AuFeC2O6 (R-3)

The starting structure is that of MnCO3 (R-3c), with Mn replaced by equal parts of Au and Fe in one ordered arrangement.

LDA: plane-wave DFT (VASP), gave the structure
MACE-MPA-0: machine-learned potential, relaxed for itself

Computing times, on virtual CPUs of a shared server
Method | k-points | One run
LDA (VASP) | 8×8×8 | 2.7 min on 6 CPUs
MACE-MPA-0 | n/a | under 1 s on 1 CPU
One run is the wall time to compute the 10-atom cell from scratch, at fixed geometry with those k-points, plus any analysis of its bands, orbitals and charges, which differs between methods.

A machine-learned potential finds that this structure, once disturbed, distorts and gains at least 44 meV per atom. LDA often misses the gap of magnetic compounds like this one. The formation energy's elemental references include diamond-cubic C. Bulk AuFeC2O6 was computed with parallel spins. At its relaxed geometry under LDA, one antiparallel start ends about 100 meV per magnetic atom lower, so the moment, gap and stability given are not the ground state's.

The crystal is trigonal (R-3). Its primitive cell in POSCAR format:
AuFeC2O6
1.0
2.3825 1.3756 5.1432
-2.3825 1.3756 5.1432
0 -2.7511 5.1432
C O Fe Au
2 6 1 1
Direct
0.2402 0.2402 0.2402
0.7598 0.7598 0.7598
0.4909 0.9544 0.2778
0.2778 0.4909 0.9544
0.9544 0.2778 0.4909
0.5091 0.0456 0.7222
0.7222 0.5091 0.0456
0.0456 0.7222 0.5091
0.5 0.5 0.5
0 0 0

Fe has 6 O at 2.01 Å; Au has 6 O at 2.36 Å; C has 3 O at 1.29 Å.

Method | Formation energy (eV/atom) | Spin moment per atom (μB) | Volume per atom (Å³)
LDA | −1.193 | 0.49 | 10.11
MACE-MPA-0 | n/a | n/a | 11.79

It has no band gap in LDA. In Quantum ESPRESSO, LDA converged to another spin state.

At 0 K, MACE-MPA-0 finds it unstable against strain.